Monoclinic CaAs2O6 from first principles

This crystal was built from CaV2O6 (C2/m) by replacing V by As.

We optimised the atoms and lattice with plane-wave PBEsol in our DFT code, keeping the symmetry. We then ran the hybrid DD-RSH-CAM+SOC (our DFT code) on the result. For comparison we relaxed it with the hybrid HSE06 (our DFT code).

Computing times, on virtual CPUs of a shared AMD EPYC server
Method | k-points | One run
PBEsol (our DFT code) | 7×7×4 | 41 s on 1 CPU
r2SCAN (our DFT code) | 7×7×4 | 28 s on 1 CPU
DD-RSH-CAM+SOC (our DFT code) | 4×4×2 | 4.4 min on 2 CPUs
HSE06 (our DFT code) | 4×4×3 | 57 s on 1 CPU
One run is the wall time to compute the 9-atom cell from scratch, at fixed geometry with those k-points, plus any analysis of its bands, orbitals and charges, which differs between methods. One run of DD-RSH-CAM+SOC (our DFT code) leaves out the run for its permittivity. Semilocal runs correct the energies, forces and stresses of HSE06 (our DFT code) for a coarse k-mesh, and a single run's time leaves them out.

A machine-learned potential finds that this structure, once disturbed, distorts and gains at least 32 meV per atom. DD-RSH-CAM is a range-separated dielectric-dependent hybrid on PBE, with full exact exchange at short range and a share 1/ε∞ at long range. Its range is here the published mean, and isn't fitted. By the cell's electronic permittivity in r2SCAN, 1/ε∞ is 33.4%. The HSE06 k-mesh is coarse, which can put its gap about 0.05 eV off.

Property | Method and value
Band gap (eV) | PBEsol gives 2.86, HSE06 gives 5.12, DD-RSH-CAM+SOC gives 7.25
Formation energy (eV/atom) | PBEsol gives −1.684, HSE06 gives −1.677
Volume per atom (Å³) | PBEsol gives 14.85, HSE06 gives 15.11
Bulk modulus (GPa) | PBEsol gives 27
Harmonic-mean electron mass (m_e) | PBEsol gives 0.507, HSE06 gives 0.500
Harmonic-mean hole mass (m_e) | PBEsol gives 2.20, HSE06 gives 2.53

In PBEsol the gap is indirect; the valence edge is mainly O p; the conduction edge is mainly As s and O p. In VASP, PBEsol gives a band gap of 2.63 eV.

A sample of this composition has been made, with a cell that fits P-31m (Losilla et al., 1995).

At 0 K, PBEsol finds it unstable, with imaginary vibration at the zone centre (down to 134i cm⁻¹).

Monoclinic, C2/m (No. 12), with a = 10.913 Å, b = 3.871 Å, c = 6.494 Å, β = 103.0°
O 4i (0.1112, 0, 0.746), 4i (0.2449, 0, 0.398), 4i (0.6159, 0, 0.150)
Ca 2a (0, 0, 0)
As 4i (0.2460, 0, 0.677)

Ca has 6 O at 2.26 to 2.40 Å; As has 5 O at 1.63 to 2.00 Å.